Relaxed structures: Cs4PbBr6

In Cs4PbBr6, one Pb atom in 4 was replaced by Ga or In. All runs used one cell of 44 atoms, in which the atoms and the lattice relaxed.

Cs4PbBr6 (R-3c), relaxed in HSE06:
{"group": "R-3c", "cell": {"a": 13.976, "c": 17.481}, "sites": [["Br", "36f", 0.0287, 0.1903, 0.3989], ["Cs", "6a", 0, 0, 0.25], ["Cs", "18e", 0, 0.3753, 0.25], ["Pb", "6b", 0, 0, 0]]}

Cs4PbBr6 (R-3c), relaxed in PBEsol:
{"group": "R-3c", "cell": {"a": 13.597, "c": 17.142}, "sites": [["Br", "36f", 0.0291, 0.1935, 0.3981], ["Cs", "6a", 0, 0, 0.25], ["Cs", "18e", 0, 0.377, 0.25], ["Pb", "6b", 0, 0, 0]]}

Cs4PbBr6 (R-3c), relaxed in r2SCAN+rVV10:
{"group": "R-3c", "cell": {"a": 13.597, "c": 17.242}, "sites": [["Br", "36f", 0.0297, 0.1949, 0.3979], ["Cs", "6a", 0, 0, 0.25], ["Cs", "18e", 0, 0.377, 0.25], ["Pb", "6b", 0, 0, 0]]}

Ga substituting for Pb in Cs4PbBr6 (R-3c), 1 in 4, spin-polarized, relaxed in HSE06:
{"group": "R-3", "cell": {"a": 13.91, "c": 34.87}, "sites": [["Br", "18f", 0.0245, 0.8479, 0.0466], ["Br", "18f", 0.0284, 0.1908, 0.8009], ["Br", "18f", 0.0285, 0.1914, 0.3004], ["Br", "18f", 0.0308, 0.8388, 0.5507], ["Cs", "6c", 0, 0, 0.124], ["Cs", "6c", 0, 0, 0.3747], ["Cs", "18f", 0.0004, 0.3743, 0.8755], ["Cs", "18f", 0.0037, 0.6253, 0.6252], ["Ga", "3a", 0, 0, 0], ["Pb", "3b", 0, 0, 0.5], ["Pb", "6c", 0, 0, 0.2497]]}

Ga substituting for Pb in Cs4PbBr6 (R-3c), 1 in 4, spin-polarized, relaxed in PBEsol:
{"group": "R-3", "cell": {"a": 13.536, "c": 34.208}, "sites": [["Br", "18f", 0.025, 0.1797, 0.047], ["Br", "18f", 0.0286, 0.8349, 0.8012], ["Br", "18f", 0.0288, 0.8344, 0.3009], ["Br", "18f", 0.0301, 0.1947, 0.551], ["Cs", "6c", 0, 0, 0.1241], ["Cs", "6c", 0, 0, 0.3748], ["Cs", "18f", 0.0001, 0.625, 0.8756], ["Cs", "18f", 0.0029, 0.3792, 0.6252], ["Ga", "3a", 0, 0, 0], ["Pb", "3b", 0, 0, 0.5], ["Pb", "6c", 0, 0, 0.2498]]}

Ga substituting for Pb in Cs4PbBr6 (R-3c), 1 in 4, spin-polarized, relaxed in r2SCAN:
{"group": "R-3", "cell": {"a": 13.771, "c": 34.773}, "sites": [["Br", "18f", 0.0247, 0.1785, 0.0467], ["Br", "18f", 0.0283, 0.8359, 0.8009], ["Br", "18f", 0.0286, 0.8353, 0.3006], ["Br", "18f", 0.0295, 0.1934, 0.5507], ["Cs", "6c", 0, 0, 0.1241], ["Cs", "6c", 0, 0, 0.3748], ["Cs", "18f", 0, 0.6263, 0.8757], ["Cs", "18f", 0.003, 0.3782, 0.6252], ["Ga", "3a", 0, 0, 0], ["Pb", "3b", 0, 0, 0.5], ["Pb", "6c", 0, 0, 0.2498]]}

Ga substituting for Pb in Cs4PbBr6 (R-3c), 1 in 4, spin-polarized, relaxed in r2SCAN+rVV10:
{"group": "R-3", "cell": {"a": 13.537, "c": 34.412}, "sites": [["Br", "18f", 0.0257, 0.8446, 0.0471], ["Br", "18f", 0.029, 0.1947, 0.8012], ["Br", "18f", 0.0297, 0.8339, 0.551], ["Br", "18f", 0.0297, 0.196, 0.3011], ["Cs", "6c", 0, 0, 0.1243], ["Cs", "6c", 0, 0, 0.3749], ["Cs", "18f", 0.0003, 0.6264, 0.124], ["Cs", "18f", 0.0022, 0.6238, 0.6251], ["Ga", "3a", 0, 0, 0], ["Pb", "3b", 0, 0, 0.5], ["Pb", "6c", 0, 0, 0.2499]]}

In substituting for Pb in Cs4PbBr6 (R-3c), 1 in 4, spin-polarized, relaxed in HSE06:
{"group": "R-3", "cell": {"a": 13.947, "c": 34.911}, "sites": [["Br", "18f", 0.0267, 0.1846, 0.0488], ["Br", "18f", 0.0286, 0.838, 0.8008], ["Br", "18f", 0.0288, 0.8379, 0.3004], ["Br", "18f", 0.0299, 0.1912, 0.5506], ["Cs", "6c", 0, 0, 0.1244], ["Cs", "6c", 0, 0, 0.3748], ["Cs", "18f", 0.0003, 0.6252, 0.8752], ["Cs", "18f", 0.0018, 0.3769, 0.6251], ["In", "3a", 0, 0, 0], ["Pb", "3b", 0, 0, 0.5], ["Pb", "6c", 0, 0, 0.2498]]}

In substituting for Pb in Cs4PbBr6 (R-3c), 1 in 4, spin-polarized, relaxed in PBEsol:
{"group": "R-3", "cell": {"a": 13.569, "c": 34.242}, "sites": [["Br", "18f", 0.0273, 0.8393, 0.0493], ["Br", "18f", 0.0289, 0.1936, 0.8011], ["Br", "18f", 0.0291, 0.1939, 0.3009], ["Br", "18f", 0.0297, 0.8356, 0.551], ["Cs", "6c", 0, 0, 0.1245], ["Cs", "6c", 0, 0, 0.3749], ["Cs", "18f", 0.0001, 0.3763, 0.8753], ["Cs", "18f", 0.0014, 0.6233, 0.625], ["In", "3a", 0, 0, 0], ["Pb", "3b", 0, 0, 0.5], ["Pb", "6c", 0, 0, 0.2499]]}

In substituting for Pb in Cs4PbBr6 (R-3c), 1 in 4, spin-polarized, relaxed in r2SCAN:
{"group": "R-3", "cell": {"a": 13.805, "c": 34.814}, "sites": [["Br", "18f", 0.0269, 0.1865, 0.049], ["Br", "18f", 0.0285, 0.8362, 0.8008], ["Br", "18f", 0.0287, 0.836, 0.3006], ["Br", "18f", 0.0292, 0.1928, 0.5507], ["Cs", "6c", 0, 0, 0.1245], ["Cs", "6c", 0, 0, 0.3749], ["Cs", "18f", 0, 0.6249, 0.8753], ["Cs", "18f", 0.0014, 0.3772, 0.6251], ["In", "3a", 0, 0, 0], ["Pb", "3b", 0, 0, 0.5], ["Pb", "6c", 0, 0, 0.2499]]}

In substituting for Pb in Cs4PbBr6 (R-3c), 1 in 4, spin-polarized, relaxed in r2SCAN+rVV10:
{"group": "R-3", "cell": {"a": 13.57, "c": 34.445}, "sites": [["Br", "18f", 0.0279, 0.8388, 0.0493], ["Br", "18f", 0.0294, 0.1948, 0.8011], ["Br", "18f", 0.0297, 0.8344, 0.551], ["Br", "18f", 0.0297, 0.1954, 0.3011], ["Cs", "6c", 0, 0, 0.1246], ["Cs", "6c", 0, 0, 0.3749], ["Cs", "18f", 0.0001, 0.6244, 0.1246], ["Cs", "18f", 0.0011, 0.6234, 0.625], ["In", "3a", 0, 0, 0], ["Pb", "3b", 0, 0, 0.5], ["Pb", "6c", 0, 0, 0.25]]}
